Relaxed structures: GaSb

In GaSb, one Ga atom in 16 was replaced by B, Ni or As. All runs used one cell of 32 atoms, in which the atoms and the lattice relaxed.

B substituting for Ga in GaSb (F-43m), 1 in 16, relaxed in r2SCAN:
{"group": "I-43m", "cell": {"a": 12.151}, "sites": [["B", "2a", 0, 0, 0], ["Ga", "6b", 0, 0, 0.5], ["Ga", "24g", 0.0011, 0.2454, 0.7546], ["Sb", "8c", 0.112, 0.112, 0.112], ["Sb", "24g", 0.1241, 0.3726, 0.3726]]}

B substituting for Ga in GaSb (F-43m), 1 in 16, relaxed in PBEsol:
{"group": "I-43m", "cell": {"a": 12.104}, "sites": [["B", "2a", 0, 0, 0], ["Ga", "6b", 0, 0, 0.5], ["Ga", "24g", 0.001, 0.2451, 0.7549], ["Sb", "8c", 0.1113, 0.1113, 0.1113], ["Sb", "24g", 0.124, 0.3724, 0.3724]]}

B substituting for Ga in GaSb (F-43m), 1 in 16, relaxed in r2SCAN+rVV10:
{"group": "I-43m", "cell": {"a": 12.097}, "sites": [["B", "2a", 0, 0, 0], ["Ga", "6b", 0, 0, 0.5], ["Ga", "24g", 0.0009, 0.2454, 0.7546], ["Sb", "8c", 0.1119, 0.1119, 0.1119], ["Sb", "24g", 0.1241, 0.3725, 0.3725]]}

B substituting for Ga in GaSb (F-43m), 1 in 16, relaxed in HSE06:
{"group": "I-43m", "cell": {"a": 12.161}, "sites": [["B", "2a", 0, 0, 0], ["Ga", "6b", 0, 0, 0.5], ["Ga", "24g", 0.001, 0.2453, 0.7547], ["Sb", "8c", 0.1114, 0.1114, 0.1114], ["Sb", "24g", 0.1241, 0.3725, 0.3725]]}

Ni substituting for Ga in GaSb (F-43m), 1 in 16, spin-polarized, relaxed in r2SCAN:
{"group": "I-43m", "cell": {"a": 12.213}, "sites": [["Ga", "6b", 0, 0, 0.5], ["Ga", "24g", 0.0015, 0.248, 0.248], ["Ni", "2a", 0, 0, 0], ["Sb", "8c", 0.1181, 0.1181, 0.1181], ["Sb", "24g", 0.1254, 0.1254, 0.6257]]}

Ni substituting for Ga in GaSb (F-43m), 1 in 16, spin-polarized, relaxed in PBEsol:
{"group": "I-43m", "cell": {"a": 12.161}, "sites": [["Ga", "6b", 0, 0, 0.5], ["Ga", "24g", 0.002, 0.2476, 0.2476], ["Ni", "2a", 0, 0, 0], ["Sb", "8c", 0.1164, 0.1164, 0.1164], ["Sb", "24g", 0.1255, 0.1255, 0.6259]]}

Ni substituting for Ga in GaSb (F-43m), 1 in 16, spin-polarized, relaxed in r2SCAN+rVV10:
{"group": "I-43m", "cell": {"a": 12.156}, "sites": [["Ga", "6b", 0, 0, 0.5], ["Ga", "24g", 0.0016, 0.248, 0.248], ["Ni", "2a", 0, 0, 0], ["Sb", "8c", 0.118, 0.118, 0.118], ["Sb", "24g", 0.1254, 0.1254, 0.6257]]}

As substituting for Ga in GaSb (F-43m), 1 in 16, relaxed in r2SCAN:
{"group": "I-43m", "cell": {"a": 12.318}, "sites": [["As", "2a", 0, 0, 0], ["Ga", "6b", 0, 0, 0.5], ["Ga", "24g", 0.0007, 0.2515, 0.7485], ["Sb", "8c", 0.1308, 0.1308, 0.1308], ["Sb", "24g", 0.1244, 0.1244, 0.6248]]}

As substituting for Ga in GaSb (F-43m), 1 in 16, relaxed in PBEsol:
{"group": "I-43m", "cell": {"a": 12.272}, "sites": [["As", "2a", 0, 0, 0], ["Ga", "6b", 0, 0, 0.5], ["Ga", "24g", 0.001, 0.2514, 0.7486], ["Sb", "8c", 0.1306, 0.1306, 0.1306], ["Sb", "24g", 0.1246, 0.1246, 0.6247]]}

As substituting for Ga in GaSb (F-43m), 1 in 16, relaxed in r2SCAN+rVV10:
{"group": "I-43m", "cell": {"a": 12.26}, "sites": [["As", "2a", 0, 0, 0], ["Ga", "6b", 0, 0, 0.5], ["Ga", "24g", 0.0009, 0.2515, 0.7485], ["Sb", "8c", 0.1309, 0.1309, 0.1309], ["Sb", "24g", 0.1245, 0.1245, 0.6248]]}

As substituting for Ga in GaSb (F-43m), 1 in 16, relaxed in HSE06:
{"group": "I-43m", "cell": {"a": 12.327}, "sites": [["As", "2a", 0, 0, 0], ["Ga", "6b", 0, 0, 0.5], ["Ga", "24g", 0.0006, 0.2514, 0.7486], ["Sb", "8c", 0.1305, 0.1305, 0.1305], ["Sb", "24g", 0.1244, 0.1244, 0.6249]]}
